Relaxed structures: PbS

A uniaxial stress strained PbS along [001]. Positive strain is tensile. The atoms and the rest of the lattice relaxed, so that the only stress is the imposed one.

PbS (Fm-3m), +0.8% uniaxial strain along [001], relaxed in r2SCAN (GPAW):
{"group": "I4/mmm", "cell": {"a": 4.216, "c": 6.015}, "sites": [["Pb", "2a", 0, 0, 0], ["S", "2b", 0, 0, 0.5]]}

PbS (Fm-3m), +1.6% uniaxial strain along [001], relaxed in r2SCAN (GPAW):
{"group": "I4/mmm", "cell": {"a": 4.212, "c": 6.063}, "sites": [["Pb", "2a", 0, 0, 0], ["S", "2b", 0, 0, 0.5]]}

PbS (Fm-3m), +2.4% uniaxial strain along [001], relaxed in r2SCAN (GPAW):
{"group": "I4/mmm", "cell": {"a": 4.209, "c": 6.111}, "sites": [["Pb", "2a", 0, 0, 0], ["S", "2b", 0, 0, 0.5]]}

PbS (Fm-3m), +2.4% uniaxial strain along [001], other dimensions held, relaxed in r2SCAN (GPAW):
{"group": "I4/mmm", "cell": {"a": 4.22, "c": 6.111}, "sites": [["Pb", "2a", 0, 0, 0], ["S", "2b", 0, 0, 0.5]]}
